Relaxed structures: Ti6SnSb2

Films of Ti6SnSb2 with (10-10) faces were cut to different thicknesses. Each has the bulk's composition, and bare surfaces. Indices refer to the conventional cell of the ordered crystal (P-62m). The in-plane lattice was held at the bulk's, and all atoms relaxed.

Ti6SnSb2 (P-62m), relaxed in PBEsol:
{"group": "P-62m", "cell": {"a": 7.166, "c": 3.742}, "sites": [["Sb", "2d", "1/3", "2/3", 0.5], ["Sn", "1a", 0, 0, 0], ["Ti", "3f", 0, 0.5937, 0], ["Ti", "3g", 0, 0.2581, 0.5]]}

The (10-10) surface of Ti6SnSb2 (P-62m), 6.2 Å film, relaxed in r2SCAN:
9
Lattice="3.8088 0 0 0 7.1998 0 0 0 18.0425" pbc="T T F"
Sb 1.904 7.104 6.884
Ti 0 2.003 7.012
Ti 1.904 4.312 7.105
Ti 1.904 1.932 9.021
Sn 0 4.015 9.021
Ti 0 6.813 9.021
Ti 1.904 4.312 10.938
Ti 0 2.003 11.03
Sb 1.904 7.104 11.159

The (10-10) surface of Ti6SnSb2 (P-62m), 6.2 Å film, relaxed in PBEsol:
9
Lattice="3.7418 0 0 0 7.1658 0 0 0 18.0425" pbc="T T F"
Sb 1.871 7.075 6.896
Ti 0 2.015 7.017
Ti 1.871 4.307 7.11
Ti 1.871 1.898 9.021
Sn 0 3.98 9.021
Ti 0 6.741 9.021
Ti 1.871 4.307 10.933
Ti 0 2.015 11.025
Sb 1.871 7.075 11.146

The (10-10) surface of Ti6SnSb2 (P-62m), 12.4 Å film, relaxed in r2SCAN:
18
Lattice="3.8088 0 0 0 7.1998 0 0 0 24.2483" pbc="T T F"
Ti 0 1.975 6.825
Sb 1.904 7.039 6.822
Ti 1.904 4.309 7.195
Ti 1.904 1.795 8.864
Sn 0 3.736 9.015
Ti 0 6.615 8.999
Ti 1.904 4.587 10.657
Sb 1.904 0.101 11.028
Ti 0 2.243 11.567
Ti 0 5.842 12.681
Sb 1.904 3.701 13.22
Ti 1.904 0.987 13.591
Sn 0 0.137 15.233
Ti 0 3.015 15.249
Ti 1.904 5.395 15.384
Ti 1.904 0.709 17.053
Sb 1.904 3.439 17.426
Ti 0 5.575 17.424

The (10-10) surface of Ti6SnSb2 (P-62m), 12.4 Å film, relaxed in PBEsol:
18
Lattice="3.7418 0 0 0 7.1658 0 0 0 24.2483" pbc="T T F"
Ti 0 1.993 6.84
Sb 1.871 7.002 6.848
Ti 1.871 4.292 7.204
Ti 1.871 1.764 8.858
Sn 0 3.709 9.032
Ti 0 6.562 9.025
Ti 1.871 4.579 10.669
Sb 1.871 0.11 11.036
Ti 0 2.234 11.571
Ti 0 5.817 12.678
Sb 1.871 3.693 13.212
Ti 1.871 0.996 13.579
Sn 0 0.126 15.216
Ti 0 2.979 15.223
Ti 1.871 5.347 15.39
Ti 1.871 0.709 17.044
Sb 1.871 3.42 17.4
Ti 0 5.576 17.408

The (10-10) surface of Ti6SnSb2 (P-62m), 18.6 Å film, relaxed in r2SCAN:
27
Lattice="3.8088 0 0 0 7.1998 0 0 0 30.4541" pbc="T T F"
Ti 0 1.907 6.807
Sb 1.904 6.975 6.819
Ti 1.904 4.238 7.153
Ti 1.904 1.749 8.846
Sn 0 3.69 8.981
Ti 0 6.577 9.016
Ti 1.904 4.572 10.602
Sb 1.904 0.083 11.037
Ti 0 2.219 11.545
Ti 0 5.828 12.691
Sb 1.904 3.681 13.16
Ti 1.904 0.995 13.607
Sn 0 0.104 15.227
Ti 0 3.015 15.227
Ti 1.904 5.453 15.227
Ti 1.904 0.995 16.847
Sb 1.904 3.681 17.294
Ti 0 5.828 17.763
Ti 0 2.219 18.91
Sb 1.904 0.083 19.417
Ti 1.904 4.572 19.852
Ti 0 6.577 21.438
Sn 0 3.69 21.473
Ti 1.904 1.749 21.608
Ti 1.904 4.238 23.301
Ti 0 1.907 23.648
Sb 1.904 6.975 23.635

The (10-10) surface of Ti6SnSb2 (P-62m), 18.6 Å film, relaxed in PBEsol:
27
Lattice="3.7418 0 0 0 7.1658 0 0 0 30.4541" pbc="T T F"
Ti 0 1.929 6.833
Sb 1.871 6.939 6.858
Ti 1.871 4.222 7.177
Ti 1.871 1.714 8.853
Sn 0 3.661 9.014
Ti 0 6.523 9.052
Ti 1.871 4.559 10.632
Sb 1.871 0.086 11.054
Ti 0 2.205 11.566
Ti 0 5.805 12.704
Sb 1.871 3.669 13.17
Ti 1.871 0.999 13.601
Sn 0 0.11 15.227
Ti 0 3.003 15.227
Ti 1.871 5.419 15.227
Ti 1.871 0.999 16.853
Sb 1.871 3.669 17.285
Ti 0 5.805 17.75
Ti 0 2.205 18.888
Sb 1.871 0.086 19.4
Ti 1.871 4.559 19.823
Sn 0 3.661 21.44
Ti 0 6.523 21.402
Ti 1.871 1.714 21.601
Ti 1.871 4.222 23.277
Ti 0 1.929 23.621
Sb 1.871 6.939 23.596
